Crystal record: Y4CuIn (P21/m)

The starting structure is a calculated one from the Alexandria database (agm005929453).

How was it computed?
r2SCAN: meta-GGA DFT (our DFT code), gave the structure
HSE06: hybrid DFT (our DFT code), at the r2SCAN geometry
PBEsol: plane-wave DFT (our DFT code), relaxed for itself
PET-MAD-S 1.6: machine-learned potential, relaxed for itself

Computing times, on virtual CPUs of a shared AMD EPYC server
Method | k-points | One run
r2SCAN (our DFT code) | 6×5×4 | 68 s on 2 CPUs
r2SCAN (VASP) | 6×5×4 | not given
PBEsol (our DFT code) | 6×5×4 | 72 s on 1 CPU
r2SCAN+SOC (our DFT code) | 6×5×4 | 95 s on 4 CPUs
HSE06 (our DFT code) | 6×5×4 | 85 s on 8 CPUs
HISS (our DFT code) | 6×5×4 | 1.8 min on 8 CPUs
PET-MAD-S 1.6 | n/a | under 1 s on 1 CPU
One run is the wall time to compute the 12-atom cell from scratch, at fixed geometry with those k-points, plus any analysis of its bands, orbitals and charges, which differs between methods.

HSE06 tends to make a metal's bands too wide and its moments too large, so a GGA is often nearer to measurement. The density of states is a broadened average over interpolated bands, and can be 20% or more from the value at the Fermi level itself.

Where are the atoms?
data_Y4CuIn
_symmetry_space_group_name_H-M 'P21/m'
_symmetry_Int_Tables_number 11
_cell_length_a 5.301
_cell_length_b 7.134
_cell_length_c 8.69
_cell_angle_alpha 90
_cell_angle_beta 99.43
_cell_angle_gamma 90
loop_
_atom_site_label
_atom_site_fract_x
_atom_site_fract_y
_atom_site_fract_z
Cu1 0.3673 0.75 0.0528
Y1 0.1445 0.25 0.048
Y2 0.2141 0.75 0.3722
Y3 0.6778 0.0159 0.2549
In1 0.2274 0.25 0.4166

What does the calculation predict?
Method | Formation energy (eV/atom) | Volume per atom (Å³) | Density of states within 0.4 eV of E_F (states/eV per atom) | Highest phonon at Γ (cm⁻¹)
r2SCAN | −0.307 | 27.02 | 0.87 | n/a
HSE06 | n/a | n/a | 0.63 | n/a
PBEsol | −0.251 | 25.81 | 1.04 | 190
PET-MAD-S 1.6 | −0.300 | 27.00 | n/a | 187

It has no band gap in r2SCAN, and the states at the Fermi level are mainly Y d. It has none in HSE06 or HISS either.

What is known of its stability?
At 0 K, PBEsol finds a vibration that is very soft or unstable.